Relaxed structures: Ti2InN

A uniaxial stress strained Ti2InN along [1-100]. Positive strain is tensile. The atoms and the rest of the lattice relaxed, so that the only stress is the imposed one.

Ti2InN (P63/mmc), -0.8% uniaxial strain along [1-100], relaxed in r2SCAN (VASP):
{"group": "Cmcm", "cell": {"a": 3.076, "b": 5.28, "c": 14.076}, "sites": [["In", "4c", 0, 0.3317, 0.75], ["N", "4a", 0, 0, 0], ["Ti", "8f", 0, 0.3337, 0.0801]]}

Ti2InN (P63/mmc), -0.8% uniaxial strain along [1-100], relaxed in PBEsol (VASP):
{"group": "Cmcm", "cell": {"a": 3.057, "b": 5.247, "c": 13.935}, "sites": [["In", "4c", 0, 0.3316, 0.75], ["N", "4a", 0, 0, 0], ["Ti", "8f", 0, 0.3338, 0.0795]]}

Ti2InN (P63/mmc), -1.6% uniaxial strain along [1-100], relaxed in r2SCAN (VASP):
{"group": "Cmcm", "cell": {"a": 3.081, "b": 5.238, "c": 14.111}, "sites": [["In", "4c", 0, 0.33, 0.75], ["N", "4a", 0, 0, 0], ["Ti", "8f", 0, 0.334, 0.0802]]}

Ti2InN (P63/mmc), -1.6% uniaxial strain along [1-100], relaxed in PBEsol (VASP):
{"group": "Cmcm", "cell": {"a": 3.061, "b": 5.205, "c": 13.972}, "sites": [["In", "4c", 0, 0.3296, 0.75], ["N", "4a", 0, 0, 0], ["Ti", "8f", 0, 0.3344, 0.0797]]}

Ti2InN (P63/mmc), -2.4% uniaxial strain along [1-100], relaxed in r2SCAN (VASP):
{"group": "Cmcm", "cell": {"a": 3.085, "b": 5.195, "c": 14.142}, "sites": [["In", "4c", 0, 0.3282, 0.75], ["N", "4a", 0, 0, 0], ["Ti", "8f", 0, 0.3343, 0.0803]]}

Ti2InN (P63/mmc), -2.4% uniaxial strain along [1-100], relaxed in PBEsol (VASP):
{"group": "Cmcm", "cell": {"a": 3.066, "b": 5.162, "c": 14.005}, "sites": [["In", "4c", 0, 0.3277, 0.75], ["N", "4a", 0, 0, 0], ["Ti", "8f", 0, 0.3349, 0.0798]]}

Ti2InN (P63/mmc), -2.4% uniaxial strain along [1-100], other dimensions held, relaxed in r2SCAN (VASP):
{"group": "Cmcm", "cell": {"a": 3.073, "b": 5.195, "c": 14.039}, "sites": [["In", "4c", 0, 0.3287, 0.75], ["N", "4a", 0, 0, 0], ["Ti", "8f", 0, 0.3343, 0.0806]]}

Ti2InN (P63/mmc), -2.4% uniaxial strain along [1-100], other dimensions held, relaxed in PBEsol (VASP):
{"group": "Cmcm", "cell": {"a": 3.054, "b": 5.162, "c": 13.895}, "sites": [["In", "4c", 0, 0.3283, 0.75], ["N", "4a", 0, 0, 0], ["Ti", "8f", 0, 0.3348, 0.0802]]}
